TiTa4Mn5 (P4/mmm)

The starting structure is a calculated one from the Open Quantum Materials Database.

Structure relaxed by r2SCAN in our DFT code. Relaxed separately: the hybrid HSE06 (our DFT code), PBEsol (our DFT code) and the machine-learned potential PET-OMat-S.

Computing times, on virtual CPUs of a shared AMD EPYC server
Method | k-points | One run
r2SCAN (our DFT code) | 10×10×2 | 54 s on 1 CPU
r2SCAN (VASP) | 10×10×2 | not given
PBEsol (our DFT code) | 10×10×2 | 35 s on 1 CPU
LAK (VASP) | 10×10×2 | not given
r2SCAN-L (VASP) | 10×10×2 | not given
HSE06 (our DFT code) | 10×10×2 | 33 s on 6 CPUs
PET-OMat-S | n/a | under 1 s on 1 CPU
One run is the wall time to compute the 10-atom cell from scratch, at fixed geometry with those k-points, plus any analysis of its bands, orbitals and charges, which differs between methods.

The properties listed below are for a state with no moment on Mn. The formation energy's elemental references include antiferromagnetic fcc Mn. HSE06 tends to make a metal's bands too wide and its moments too large, so a GGA is often nearer to measurement. The density of states is a broadened average over interpolated bands, and can be 20% or more from the value at the Fermi level itself.

Formation energy (eV/atom): r2SCAN gives −0.137, HSE06 gives 0.374, PBEsol gives −0.288, PET-OMat-S gives −0.300
Volume per atom (Å³): r2SCAN gives 13.90, HSE06 gives 13.88, PBEsol gives 13.64, PET-OMat-S gives 14.14
Bulk modulus (GPa): r2SCAN gives 239, HSE06 gives 241, PBEsol gives 244, PET-OMat-S gives 214
Density of states at E_F (states/eV per atom): r2SCAN gives 0.52, HSE06 gives 0.19, PBEsol gives 0.61
Shear modulus (GPa): r2SCAN gives 115, HSE06 gives 137, PBEsol gives 106, PET-OMat-S gives 96
Debye temperature from elasticity (K): r2SCAN gives 418, HSE06 gives 456, PBEsol gives 402, PET-OMat-S gives 384

It has no band gap in r2SCAN, and the states at the Fermi level are mainly Mn d. It has none in HSE06 either.

At 0 K, PBEsol finds no imaginary vibration at the zone centre.

The crystal is tetragonal (P4/mmm). Its primitive cell in extended XYZ format, in Å:
10
Lattice="3.0317 0 0 0 3.0317 0 0 0 15.1261" pbc="T T T"
Ti 0 0 0
Mn 1.516 1.516 7.563
Mn 1.516 1.516 1.504
Mn 1.516 1.516 13.623
Mn 1.516 1.516 4.532
Mn 1.516 1.516 10.594
Ta 0 0 2.967
Ta 0 0 12.159
Ta 0 0 6.032
Ta 0 0 9.095